Orthorhombic La6ZnIn5 from first principles

The starting structure is a calculated one from the Alexandria database (agm006103510).

The geometry is from PBEsol (Quantum ESPRESSO, 50 Ry cutoff) under symmetry constraints. Single-point runs followed with the hybrid HSE06 (VASP) and r2SCAN (VASP). Values from the machine-learned potential PET-OMat-S follow a separate relaxation.

Computing times, on virtual CPUs of a shared Intel Xeon server
Method | k-points | One run
PBEsol (Quantum ESPRESSO) | 6×6×4 | 11 min on 16 CPUs
r2SCAN (VASP) | 6×6×4 | not given
HSE06 (VASP) | 6×6×4 | not given
PET-OMat-S | n/a | under 1 s on 1 CPU
One run is the wall time to compute the 12-atom cell from scratch, at fixed geometry with those k-points, plus any analysis of its bands, orbitals and charges, which differs between methods. HSE06 (VASP) takes its exact exchange from every second k-point along each axis.

HSE06 tends to make a metal's bands too wide and its moments too large, so a GGA is often nearer to measurement. The density of states is a broadened average over interpolated bands, and can be 20% or more from the value at the Fermi level itself.

data_La6ZnIn5
_symmetry_space_group_name_H-M 'Cmmm'
_symmetry_Int_Tables_number 65
_cell_length_a 5.463
_cell_length_b 16.399
_cell_length_c 7.745
_cell_angle_alpha 90
_cell_angle_beta 90
_cell_angle_gamma 90
loop_
_atom_site_label
_atom_site_fract_x
_atom_site_fract_y
_atom_site_fract_z
Zn1 0 0.5 0
In1 0 0.5 0.5
In2 0 0.1674 0
In3 0 0.1686 0.5
La1 0 0 0.242
La2 0 0.3371 0.2449

Property | Method and value
Formation energy (eV/atom) | PBEsol gives −0.479, PET-OMat-S gives −0.484
Volume per atom (Å³) | PBEsol gives 28.91, PET-OMat-S gives 30.48
Bulk modulus (GPa) | PET-OMat-S gives 45
Density of states within 0.4 eV of E_F (states/eV per atom) | PBEsol gives 0.81, HSE06 gives 0.49, r2SCAN gives 0.68

It has no band gap in PBEsol, and the states at the Fermi level are mainly La d and In p. It has none in HSE06 either.

At 0 K, PET-OMat-S finds no imaginary vibration at the zone centre.